Relaxed structures: Hf2ZrNbO8

Biaxial strain was applied to Hf2ZrNbO8 in the (001) plane. Positive strain is tensile. Indices refer to the conventional cell of the ordered crystal (Pmm2). On the tetragonal axes of the simpler crystal in which Nb and Hf aren't told apart, (001) is of the type {001}. The atoms and the rest of the lattice relaxed, so that the only stress is the imposed one.

Hf2ZrNbO8 (Pmm2), -1.5% biaxial strain in the (001) plane, relaxed in PBE (VASP):
{"group": "Pmm2", "cell": {"a": 3.538, "b": 3.538, "c": 10.484}, "sites": [["Hf", "1a", 0, 0, 0.4982], ["Hf", "1d", 0.5, 0.5, 0.7491], ["Nb", "1d", 0.5, 0.5, 0.2508], ["O", "1b", 0, 0.5, 0.1024], ["O", "1b", 0, 0.5, 0.3457], ["O", "1b", 0, 0.5, 0.5966], ["O", "1b", 0, 0.5, 0.8475], ["O", "1c", 0.5, 0, 0.1564], ["O", "1c", 0.5, 0, 0.3996], ["O", "1c", 0.5, 0, 0.6505], ["O", "1c", 0.5, 0, 0.9014], ["Zr", "1a", 0, 0, 0.0018]]}

Hf2ZrNbO8 (Pmm2), -0.75% biaxial strain in the (001) plane, relaxed in PBE (VASP):
{"group": "Pmm2", "cell": {"a": 3.565, "b": 3.565, "c": 10.441}, "sites": [["Hf", "1a", 0, 0, 0.4982], ["Hf", "1d", 0.5, 0.5, 0.7492], ["Nb", "1d", 0.5, 0.5, 0.2508], ["O", "1b", 0, 0.5, 0.1021], ["O", "1b", 0, 0.5, 0.3454], ["O", "1b", 0, 0.5, 0.5962], ["O", "1b", 0, 0.5, 0.8472], ["O", "1c", 0.5, 0, 0.1567], ["O", "1c", 0.5, 0, 0.3998], ["O", "1c", 0.5, 0, 0.6509], ["O", "1c", 0.5, 0, 0.9018], ["Zr", "1a", 0, 0, 0.0018]]}

Hf2ZrNbO8 (Pmm2), +0.75% biaxial strain in the (001) plane, relaxed in PBE (VASP):
{"group": "Pmm2", "cell": {"a": 3.618, "b": 3.619, "c": 10.369}, "sites": [["Hf", "1a", 0, 0, 0.4981], ["Hf", "1d", 0.5, 0.5, 0.7492], ["Nb", "1d", 0.5, 0.5, 0.2507], ["O", "1b", 0, 0.5, 0.1012], ["O", "1b", 0, 0.5, 0.3444], ["O", "1b", 0, 0.5, 0.5952], ["O", "1b", 0, 0.5, 0.8463], ["O", "1c", 0.5, 0, 0.1575], ["O", "1c", 0.5, 0, 0.4007], ["O", "1c", 0.5, 0, 0.6518], ["O", "1c", 0.5, 0, 0.9029], ["Zr", "1a", 0, 0, 0.0019]]}

Hf2ZrNbO8 (Pmm2), +1.5% biaxial strain in the (001) plane, relaxed in PBE (VASP):
{"group": "Pmm2", "cell": {"a": 3.645, "b": 3.645, "c": 10.338}, "sites": [["Hf", "1a", 0, 0, 0.498], ["Hf", "1d", 0.5, 0.5, 0.7492], ["Nb", "1d", 0.5, 0.5, 0.2507], ["O", "1b", 0, 0.5, 0.1007], ["O", "1b", 0, 0.5, 0.3439], ["O", "1b", 0, 0.5, 0.5946], ["O", "1b", 0, 0.5, 0.8458], ["O", "1c", 0.5, 0, 0.158], ["O", "1c", 0.5, 0, 0.4012], ["O", "1c", 0.5, 0, 0.6524], ["O", "1c", 0.5, 0, 0.9035], ["Zr", "1a", 0, 0, 0.002]]}

Hf2ZrNbO8 (Pmm2), +1.5% biaxial strain in the (001) plane, other dimensions held, relaxed in PBE (VASP):
{"group": "Pmm2", "cell": {"a": 3.645, "b": 3.645, "c": 10.403}, "sites": [["Hf", "1a", 0, 0, 0.4981], ["Hf", "1d", 0.5, 0.5, 0.7492], ["Nb", "1d", 0.5, 0.5, 0.2507], ["O", "1b", 0, 0.5, 0.0996], ["O", "1b", 0, 0.5, 0.3429], ["O", "1b", 0, 0.5, 0.5937], ["O", "1b", 0, 0.5, 0.8447], ["O", "1c", 0.5, 0, 0.159], ["O", "1c", 0.5, 0, 0.4023], ["O", "1c", 0.5, 0, 0.6534], ["O", "1c", 0.5, 0, 0.9045], ["Zr", "1a", 0, 0, 0.0019]]}
